Crystal record: In2Au6SnSb (Pmm2)

In2Au6SnSb was modelled from InAu3Sn (Pmmn) by replacing 50% of the Sn by Sb in an ordered pattern.

We optimised the atoms and lattice with plane-wave r2SCAN in VASP, keeping the symmetry. For comparison we relaxed it with PBEsol (VASP) and the machine-learned potential PET-MAD-S 1.6.

Computing times, on virtual CPUs of a shared AMD EPYC server
Method | k-points | One run
r2SCAN (VASP) | 9×6×4 | not given
r2SCAN (GPAW) | 9×6×4 | 4.7 min on 8 CPUs
PBEsol (VASP) | 9×6×4 | not given
MS-B86bl (VASP) | 9×6×4 | not given
PET-MAD-S 1.6 | n/a | under 1 s on 1 CPU
One run is the wall time to compute the 10-atom cell from scratch, at fixed geometry with those k-points, plus any analysis of its bands, orbitals and charges, which differs between methods.

The density of states is a broadened average over interpolated bands, and can be 20% or more from the value at the Fermi level itself. The k-mesh alone can make changes of about 3% in the density of states, so its trend here is hardly resolved.

The crystal is orthorhombic (Pmm2). Its primitive cell in POSCAR format:
In2Au6SnSb
1.0
3.9995 0 0
0 5.6426 0
0 0 9.5016
In Sb Sn Au
2 1 1 6
Direct
0 0 0.4499
0.5 0.5 0.5516
0 0.5 0.091
0.5 0 0.9051
0 0 0.1199
0.5 0.5 0.8793
0 0.7521 0.7032
0.5 0.7479 0.2984
0 0.2479 0.7032
0.5 0.2521 0.2984

Formation energy (eV/atom): r2SCAN gives −0.129, PBEsol gives −0.131, PET-MAD-S 1.6 gives −0.102
Volume per atom (Å³): r2SCAN gives 21.44, PBEsol gives 20.72, PET-MAD-S 1.6 gives 21.35
Bulk modulus (GPa): PET-MAD-S 1.6 gives 82
Density of states within 0.4 eV of E_F (states/eV per atom): r2SCAN gives 0.36, PBEsol gives 0.37

It has no band gap in r2SCAN.

At 0 K, PET-MAD-S 1.6 finds no imaginary vibration in a supercell of 80 atoms.